Relaxed structures from a DFT study of Ge on Al's site in MgAl2O4 (Fd-3m)

They can include metastable forms and reference structures, such as a clean host or a free molecule. Learned potentials proposed many of the starting structures, and made any amorphous part.

A periodic cell (Al23GeMg12O48, net moment 1 μB), relaxed in HSE06:
84
Lattice="-8.0847 -4.0424 4.0424 -4.0424 4.0424 8.0847 -4.0424 8.0847 -4.0424" pbc="T T T"
Al -4.01 6.107 -1.974
Al -6.061 8.09 -2.013
O -5.933 6.176 -1.91
O -9.965 3.954 -0.114
O -4.156 6.198 -0.076
O -5.961 7.973 -0.103
Al -2.016 2.026 0.008
Al -8.061 4.048 -0.013
Al -6.059 6.069 0.006
O -3.926 1.913 0.119
O -6.156 4.165 0.113
O -7.962 5.939 0.087
Mg -7.073 1.016 1.018
Mg -11.132 5.028 0.995
Mg -7.064 9.111 1.003
O -3.928 0.112 1.918
O -10.182 1.947 1.945
O -2.13 1.915 1.919
O -7.96 4.14 1.89
O -6.184 5.961 1.922
Al -4.037 2.026 2.027
Al -6.056 4.047 2.024
Al -8.107 6.029 1.985
O -8.235 7.934 2.012
Al -10.064 0.035 2.064
O -5.944 2.137 2.134
O -4.147 3.941 2.136
O -10.02 6.149 2.108
O -8.172 -0.106 2.156
O -12.241 3.954 2.162
Mg -5.05 -1.006 3.041
Mg -5.034 7.068 3.032
Mg -9.069 3.067 3.059
O -8.196 -1.916 3.931
O -4.149 2.14 3.934
O -5.944 3.936 3.937
O -8.238 6.047 3.89
O -10.115 7.934 3.892
O -9.972 -0.106 3.956
Al -8.079 0.005 4.048
Al -6.058 2.026 4.045
Al -4.034 4.047 4.044
Al -10.142 6.029 4.021
Ge -8.08 8.091 4.048
O -6.187 0.116 4.141
Al -12.14 4.047 4.066
O -7.963 1.926 4.165
O -10.238 4.14 4.167
O -12.04 5.939 4.166
O -6.041 8.247 4.205
O -7.923 10.126 4.204
Mg -11.109 1.016 5.055
Mg -7.06 5.043 5.067
Mg -11.125 9.111 5.064
O -7.987 0.116 5.941
O -10.206 5.961 5.943
Al -6.095 -0.024 6.033
O -6.165 1.901 5.962
O -12.014 4.164 5.971
O -3.927 4.159 5.954
Al -8.082 2.026 6.069
Al -10.104 4.047 6.072
Al -12.122 6.069 6.069
Al -14.14 8.09 6.067
O -7.923 8.247 6.086
O -9.993 2.137 6.184
O -8.19 3.936 6.184
O -14.037 6.176 6.195
O -5.951 6.194 6.176
O -12.23 7.973 6.167
Mg -9.087 -1.006 7.077
Mg -5.056 3.051 7.071
Mg -9.095 7.068 7.093
O -8.193 2.14 7.979
O -9.992 3.941 7.981
O -12.203 6.199 7.972
Al -10.101 2.026 8.09
Al -8.083 4.047 8.094
Al -14.101 6.107 8.117
O -10.21 0.112 8.2
O -12.009 1.913 8.202
O -6.173 4.159 8.2
O -10.208 1.915 9.997
Al -12.119 2.026 10.111

A periodic cell (Al23GeMg12O48, charge -1), relaxed in HSE06:
84
Lattice="-8.0847 -4.0424 4.0424 -4.0424 4.0424 8.0847 -4.0424 8.0847 -4.0424" pbc="T T T"
Al -3.987 6.125 -1.954
Al -6.062 8.086 -2.005
O -5.931 6.175 -1.915
O -9.932 3.973 -0.131
O -5.986 7.972 -0.098
Al -2.015 2.03 0.004
Al -8.039 4.049 -0.038
Al -6.059 6.07 0.006
O -4.173 6.225 -0.042
O -3.925 1.908 0.12
O -6.133 4.169 0.105
O -7.948 5.918 0.056
Mg -7.092 1.019 1.016
Mg -11.154 4.974 0.973
Mg -7.084 9.101 1.017
O -7.942 4.117 1.846
O -3.932 0.111 1.918
O -2.133 1.914 1.92
O -6.189 5.962 1.927
O -8.288 7.877 1.881
O -10.144 1.996 1.984
Al -4.037 2.027 2.026
Al -6.055 4.051 2.013
Al -8.132 6.011 1.968
Al -10.046 0.069 2.081
O -5.941 2.137 2.131
O -4.142 3.942 2.132
O -10.06 6.109 2.067
O -8.148 -0.111 2.182
O -12.258 3.973 2.196
Mg -5.051 -1.007 3.056
Mg -9.044 3.131 3.083
Mg -5.048 7.08 3.052
O -8.301 5.867 3.827
O -10.247 7.877 3.839
O -8.199 -1.937 3.928
O -4.149 2.142 3.932
O -5.939 3.934 3.934
O -9.945 -0.111 3.979
Al -8.077 0.005 4.05
Al -6.06 2.024 4.048
Al -4.033 4.047 4.041
Al -10.16 6.01 3.994
O -6.208 0.123 4.123
Al -12.166 4.048 4.089
Ge -8.073 8.082 4.056
O -7.959 1.948 4.168
O -10.282 4.116 4.185
O -12.071 5.917 4.18
O -5.89 8.311 4.265
O -7.87 10.259 4.258
Mg -11.111 1.019 5.035
Mg -11.112 9.101 5.043
Mg -7.073 5.044 5.054
O -8.005 0.123 5.919
O -3.925 4.16 5.95
O -10.2 5.963 5.938
Al -6.104 -0.053 6.023
O -6.161 1.901 5.967
O -12.022 4.169 5.995
Al -8.08 2.024 6.068
Al -10.114 4.051 6.072
Al -12.122 6.07 6.069
O -12.225 7.973 6.142
Al -14.133 8.085 6.065
O -9.996 2.137 6.187
O -8.194 3.934 6.189
O -14.043 6.176 6.197
O -5.957 6.197 6.171
O -7.863 8.311 6.238
Mg -9.071 -1.007 7.077
Mg -5.042 3.045 7.085
Mg -9.076 7.079 7.081
O -8.195 2.143 7.979
O -9.995 3.942 7.985
O -12.17 6.225 7.955
Al -10.101 2.027 8.09
Al -8.086 4.047 8.094
Al -14.082 6.124 8.14
O -10.209 0.111 8.196
O -12.007 1.909 8.202
O -6.177 4.16 8.202
O -10.208 1.914 9.994
Al -12.123 2.03 10.113

A periodic cell (Al23GeMg12O48, charge +1), relaxed in DD-RSH-CAM:
84
Lattice="-8.0847 -4.0424 4.0424 -4.0424 4.0424 8.0847 -4.0424 8.0847 -4.0424" pbc="T T T"
Al -4.043 6.09 -1.996
O -5.938 6.175 -1.908
O -9.995 3.927 -0.107
O -4.148 6.17 -0.115
O -5.943 7.969 -0.116
Al -2.02 2.019 0.004
Al -8.081 4.042 -0.002
Al -6.061 6.065 0
O -3.924 1.909 0.112
O -6.181 4.16 0.115
O -7.973 5.955 0.116
Mg -7.059 1.008 1.012
Mg -11.114 5.069 1.01
Mg -7.055 9.114 0.991
O -3.923 0.112 1.906
O -10.232 1.892 1.893
O -2.132 1.907 1.907
O -7.976 4.159 1.912
O -6.186 5.952 1.907
Al -10.077 -0.006 2.047
Al -2.022 0.005 2.017
Al -4.04 2.02 2.02
Al -6.059 4.038 2.024
Al -8.08 6.039 1.997
O -8.198 -0.108 2.129
O -5.946 2.136 2.136
O -12.232 3.928 2.13
O -4.158 3.929 2.138
O -9.976 6.192 2.148
O -8.182 7.986 2.161
Mg -5.052 -1.008 3.021
Mg -9.094 3.016 3.03
Mg -5.033 7.058 3.014
O -8.198 -1.899 3.927
O -9.997 -0.109 3.926
O -4.157 2.136 3.927
O -5.949 3.927 3.929
O -8.183 6.205 3.943
O -9.962 7.985 3.944
Al -8.083 0 4.042
Al -6.062 2.023 4.038
Al -12.127 4.042 4.044
Al -4.039 4.044 4.043
Al -10.129 6.038 4.044
Ge -8.083 8.084 4.04
O -10.212 4.158 4.149
O -6.204 8.184 4.143
O -7.982 9.963 4.144
O -6.17 0.108 4.159
O -7.968 1.899 4.157
O -12.01 5.955 4.152
Mg -11.113 1.007 5.066
Mg -7.055 5.037 5.07
Mg -11.134 9.113 5.069
O -12.01 4.159 5.944
O -10.217 5.952 5.939
O -7.982 8.185 5.92
Al -6.087 0.005 6.039
O -7.966 0.108 5.955
O -6.174 1.897 5.95
O -3.928 4.157 5.953
Al -8.086 2.023 6.064
Al -10.101 4.038 6.066
Al -12.125 6.063 6.064
O -9.989 2.136 6.178
O -8.196 3.928 6.176
O -14.033 6.177 6.187
O -5.949 6.187 6.176
O -12.24 7.968 6.183
Mg -9.105 -1.007 7.072
Mg -5.067 3.045 7.057
Mg -9.11 7.058 7.092
O -8.198 2.135 7.968
O -9.986 3.929 7.967
O -12.239 6.171 7.976
Al -10.105 2.021 8.085
Al -8.082 4.043 8.086
Al -14.121 6.089 8.082
O -10.219 0.112 8.202
O -12.012 1.909 8.201
O -6.172 4.157 8.197
O -10.218 1.907 9.992
Al -10.108 0.006 10.102
Al -12.121 2.019 10.105

A periodic cell (Al23GeMg12O48, net moment 1 μB), relaxed in DD-RSH-CAM:
84
Lattice="-8.0847 -4.0424 4.0424 -4.0424 4.0424 8.0847 -4.0424 8.0847 -4.0424" pbc="T T T"
Al -4.011 6.108 -1.973
Al -6.06 8.09 -2.013
O -5.931 6.179 -1.907
O -9.963 3.95 -0.117
O -4.159 6.203 -0.08
O -5.956 7.97 -0.106
Al -2.016 2.026 0.009
Al -8.063 4.047 -0.011
Al -6.058 6.069 0.006
O -3.922 1.909 0.122
O -6.16 4.168 0.117
O -7.958 5.935 0.091
Mg -7.073 1.016 1.018
Mg -11.131 5.029 0.996
Mg -7.066 9.108 1.001
O -3.924 0.115 1.914
O -10.186 1.944 1.941
O -2.134 1.912 1.916
O -7.957 4.144 1.888
O -6.186 5.958 1.919
Al -4.037 2.026 2.027
Al -6.056 4.047 2.023
Al -8.106 6.028 1.985
O -8.24 7.93 2.023
Al -10.062 0.035 2.065
O -5.94 2.141 2.137
O -4.15 3.937 2.139
O -10.016 6.152 2.111
O -8.175 -0.109 2.16
O -12.244 3.95 2.164
Mg -5.05 -1.006 3.041
Mg -5.032 7.072 3.035
Mg -9.07 3.066 3.057
O -8.2 -1.914 3.928
O -4.152 2.143 3.931
O -5.94 3.932 3.934
O -8.242 6.056 3.886
O -10.104 7.93 3.888
O -9.967 -0.109 3.952
Al -8.079 0.005 4.048
Al -6.059 2.026 4.045
Al -4.034 4.047 4.044
Al -10.143 6.028 4.021
Ge -8.08 8.091 4.048
O -6.191 0.119 4.144
Al -12.139 4.047 4.064
O -7.959 1.924 4.168
O -10.24 4.144 4.171
O -12.036 5.935 4.17
O -6.051 8.251 4.209
O -7.92 10.116 4.207
Mg -11.109 1.016 5.054
Mg -7.063 5.042 5.065
Mg -11.127 9.108 5.061
O -7.983 0.12 5.936
O -10.209 5.958 5.941
Al -6.096 -0.024 6.031
O -6.168 1.899 5.959
O -12.011 4.168 5.967
O -3.923 4.162 5.951
Al -8.083 2.026 6.069
Al -10.104 4.047 6.071
Al -12.122 6.069 6.069
Al -14.14 8.09 6.067
O -7.919 8.251 6.076
O -9.99 2.141 6.187
O -8.193 3.932 6.187
O -14.035 6.179 6.196
O -5.948 6.196 6.179
O -12.233 7.97 6.171
Mg -9.086 -1.006 7.077
Mg -5.054 3.052 7.074
Mg -9.093 7.072 7.096
O -8.196 2.143 7.975
O -9.988 3.938 7.977
O -12.207 6.203 7.968
Al -10.101 2.026 8.09
Al -8.083 4.047 8.094
Al -14.101 6.108 8.117
O -10.213 0.115 8.203
O -12.005 1.909 8.205
O -6.177 4.162 8.204
O -10.212 1.912 9.993
Al -12.119 2.026 10.112

A periodic cell (Al23GeMg12O48, charge -1), relaxed in DD-RSH-CAM:
84
Lattice="-8.0847 -4.0424 4.0424 -4.0424 4.0424 8.0847 -4.0424 8.0847 -4.0424" pbc="T T T"
Al -3.986 6.128 -1.951
Al -6.061 8.085 -2.005
O -5.93 6.177 -1.913
O -9.931 3.97 -0.134
O -5.98 7.968 -0.101
Al -2.014 2.031 0.005
Al -8.042 4.048 -0.035
Al -6.058 6.07 0.006
O -4.176 6.23 -0.045
O -3.921 1.905 0.124
O -6.138 4.173 0.109
O -7.944 5.913 0.059
Mg -7.091 1.019 1.015
Mg -11.153 4.978 0.975
Mg -7.088 9.096 1.011
O -7.939 4.119 1.845
O -3.927 0.115 1.914
O -2.137 1.91 1.916
O -6.19 5.96 1.925
O -8.296 7.87 1.882
O -10.147 1.994 1.981
Al -4.037 2.027 2.026
Al -6.056 4.052 2.013
Al -8.133 6.007 1.965
Al -10.042 0.071 2.085
O -5.936 2.141 2.134
O -4.147 3.938 2.137
O -10.058 6.11 2.07
O -8.15 -0.113 2.186
O -12.261 3.97 2.197
Mg -5.05 -1.007 3.055
Mg -9.046 3.128 3.081
Mg -5.042 7.085 3.056
O -8.308 5.867 3.819
O -10.245 7.87 3.831
O -8.203 -1.936 3.924
O -4.153 2.146 3.928
O -5.935 3.93 3.93
O -9.941 -0.114 3.977
Al -8.078 0.005 4.05
Al -6.061 2.023 4.047
Al -4.034 4.047 4.042
Al -10.163 6.006 3.993
O -6.213 0.125 4.124
Al -12.163 4.048 4.087
Ge -8.073 8.085 4.056
O -7.956 1.946 4.171
O -10.283 4.119 4.188
O -12.069 5.912 4.183
O -5.891 8.319 4.273
O -7.863 10.257 4.265
Mg -11.112 1.019 5.036
Mg -11.118 9.096 5.04
Mg -7.077 5.04 5.05
O -8.003 0.126 5.914
O -3.921 4.165 5.947
O -10.202 5.96 5.937
Al -6.108 -0.055 6.019
O -6.163 1.899 5.964
O -12.019 4.173 5.99
Al -8.08 2.023 6.067
Al -10.115 4.051 6.071
Al -12.122 6.07 6.069
O -12.229 7.968 6.148
Al -14.132 8.085 6.066
O -9.993 2.141 6.191
O -8.198 3.93 6.192
O -14.041 6.178 6.197
O -5.954 6.198 6.173
O -7.855 8.319 6.237
Mg -9.072 -1.007 7.078
Mg -5.039 3.049 7.088
Mg -9.072 7.084 7.087
O -8.199 2.146 7.974
O -9.991 3.939 7.98
O -12.172 6.23 7.952
Al -10.101 2.027 8.09
Al -8.085 4.047 8.094
Al -14.079 6.127 8.141
O -10.213 0.115 8.2
O -12.003 1.905 8.206
O -6.181 4.165 8.206
O -10.211 1.91 9.99
Al -12.122 2.031 10.114
